Relaxed structures: Ge2SeTe

A second layer was laid on a sheet of Ge2SeTe, in different stackings. The atoms and the in-plane lattice relaxed, and the threefold axis kept the layers from sliding.

A sheet of Ge2SeTe, relaxed in rev-vdW-DF2 (VASP):
4
Lattice="3.9141 0 0 -1.9571 3.3897 0 0 0 18.191" pbc="T T F"
Se 0 2.26 6.417
Ge 0 0 7.713
Te 1.957 1.13 10.197
Ge 0 2.26 11.77

A sheet of Ge2SeTe, relaxed in LDA (Quantum ESPRESSO):
4
Lattice="3.8569 0 0 -1.9285 3.3402 0 0 0 18.191" pbc="T T F"
Se 0 2.227 6.584
Ge 0 0 7.837
Te 1.928 1.113 10.065
Ge 0 2.227 11.611

A sheet of Ge2SeTe, relaxed in r2SCAN+rVV10 (VASP):
4
Lattice="3.8827 0 0 -1.9414 3.3625 0 0 0 18.191" pbc="T T F"
Se 0 2.242 6.407
Ge 0 0 7.691
Te 1.941 1.121 10.224
Ge 0 2.242 11.775

A sheet of Ge2SeTe, two layers, parallel, Se over Ge, relaxed in rev-vdW-DF2 (VASP):
8
Lattice="3.9209 0 0 -1.9605 3.3956 0 0 0 27.3959" pbc="T T F"
Se 0 2.264 6.586
Ge 0 0 7.881
Te 1.96 1.132 10.322
Ge 0 2.264 11.9
Se 0 2.264 15.484
Ge 0 0 16.785
Te 1.96 1.132 19.249
Ge 0 2.264 20.822

A sheet of Ge2SeTe, two layers, parallel, Se over Ge, relaxed in LDA (Quantum ESPRESSO):
8
Lattice="3.8594 0 0 -1.9297 3.3424 0 0 0 27.3959" pbc="T T F"
Se 0 2.228 6.927
Ge 0 0 8.185
Te 1.93 1.114 10.415
Ge 0 2.228 11.969
Se 0 2.228 15.428
Ge 0 0 16.696
Te 1.93 1.114 18.931
Ge 0 2.228 20.477

A sheet of Ge2SeTe, two layers, parallel, Se over a deeper Ge, relaxed in rev-vdW-DF2 (VASP):
8
Lattice="3.9728 0 0 -1.9864 3.4405 0 0 0 26.6959" pbc="T T F"
Se 0 2.294 7.023
Ge 0 0 8.296
Te 1.986 1.147 10.681
Ge 0 2.294 12.217
Se 0 0 14.462
Ge 1.986 1.147 15.754
Te 0 2.294 18.118
Ge 0 0 19.677

A sheet of Ge2SeTe, two layers, parallel, Se over a deeper Ge, relaxed in LDA (Quantum ESPRESSO):
8
Lattice="3.9073 0 0 -1.9537 3.3838 0 0 0 26.6959" pbc="T T F"
Se 0 2.256 7.36
Ge 0 0 8.602
Te 1.954 1.128 10.795
Ge 0 2.256 12.315
Se 0 0 14.357
Ge 1.954 1.128 15.634
Te 0 2.256 17.814
Ge 0 0 19.353

A sheet of Ge2SeTe, two layers, turned 180°, Se over Te, relaxed in rev-vdW-DF2 (VASP):
8
Lattice="3.9346 0 0 -1.9673 3.4075 0 0 0 26.6959" pbc="T T F"
Se 0 2.272 6.713
Ge 0 0 8.005
Te 1.967 1.136 10.45
Ge 0 2.272 12.02
Se 1.967 1.136 14.675
Ge 0 0 15.981
Te 0 2.272 18.408
Ge 1.967 1.136 19.978

A sheet of Ge2SeTe, two layers, turned 180°, Se over Te, relaxed in LDA (Quantum ESPRESSO):
8
Lattice="3.8737 0 0 -1.9368 3.3547 0 0 0 26.6959" pbc="T T F"
Se 0 2.236 7.12
Ge 0 0 8.376
Te 1.937 1.118 10.596
Ge 0 2.236 12.153
Se 1.937 1.118 14.544
Ge 0 0 15.828
Te 0 2.236 18.033
Ge 1.937 1.118 19.579

A sheet of Ge2SeTe, two layers, turned 180°, Se over a deeper Ge, relaxed in rev-vdW-DF2 (VASP):
8
Lattice="3.9357 0 0 -1.9678 3.4084 0 0 0 26.6959" pbc="T T F"
Se 0 2.272 6.742
Ge 0 0 8.04
Te 1.968 1.136 10.485
Ge 0 2.272 12.051
Se 0 0 14.63
Ge 0 2.272 15.943
Te 1.968 1.136 18.383
Ge 0 0 19.955

A sheet of Ge2SeTe, two layers, turned 180°, Se over a deeper Ge, relaxed in LDA (Quantum ESPRESSO):
8
Lattice="3.8756 0 0 -1.9378 3.3564 0 0 0 26.6959" pbc="T T F"
Se 0 2.238 7.11
Ge 0 0 8.372
Te 1.938 1.119 10.611
Ge 0 2.238 12.157
Se 0 0 14.532
Ge 0 2.238 15.821
Te 1.938 1.119 18.039
Ge 0 0 19.586
